Relaxed structures: MgZn5O6

Biaxial strain was applied to MgZn5O6 in the (0001) plane. Positive strain is tensile. The atoms and the rest of the lattice relaxed, so that the only stress is the imposed one.

MgZn5O6 (P31m), -0.75% biaxial strain in the (0001) plane, relaxed in PBE (VASP):
{"group": "P31m", "cell": {"a": 5.651, "c": 5.323}, "sites": [["Mg", "1a", 0, 0, 0.5022], ["O", "1a", 0, 0, 0.8758], ["O", "2b", "1/3", "2/3", 0.878], ["O", "3c", 0, 0.3304, 0.3798], ["Zn", "2b", "1/3", "2/3", 0.4997], ["Zn", "3c", 0, 0.333, 0.003]]}

MgZn5O6 (P31m), -1.5% biaxial strain in the (0001) plane, relaxed in PBE (VASP):
{"group": "P31m", "cell": {"a": 5.608, "c": 5.358}, "sites": [["Mg", "1a", 0, 0, 0.5036], ["O", "1a", 0, 0, 0.874], ["O", "2b", "1/3", "2/3", 0.8763], ["O", "3c", 0, 0.3303, 0.3781], ["Zn", "2b", "1/3", "2/3", 0.5015], ["Zn", "3c", 0, 0.3329, 0.0048]]}

MgZn5O6 (P31m), -2.25% biaxial strain in the (0001) plane, relaxed in PBE (VASP):
{"group": "P31m", "cell": {"a": 5.566, "c": 5.394}, "sites": [["Mg", "1a", 0, 0, 0.5051], ["O", "1a", 0, 0, 0.8721], ["O", "2b", "1/3", "2/3", 0.8746], ["O", "3c", 0, 0.3302, 0.3764], ["Zn", "2b", "1/3", "2/3", 0.5034], ["Zn", "3c", 0, 0.3328, 0.0066]]}

MgZn5O6 (P31m), -2.25% biaxial strain in the (0001) plane, other dimensions held, relaxed in PBE (VASP):
{"group": "P31m", "cell": {"a": 5.566, "c": 5.285}, "sites": [["Mg", "1a", 0, 0, 0.5031], ["O", "1a", 0, 0, 0.8741], ["O", "2b", "1/3", "2/3", 0.8769], ["O", "3c", 0, 0.33, 0.3788], ["Zn", "2b", "1/3", "2/3", 0.501], ["Zn", "3c", 0, 0.3328, 0.0042]]}
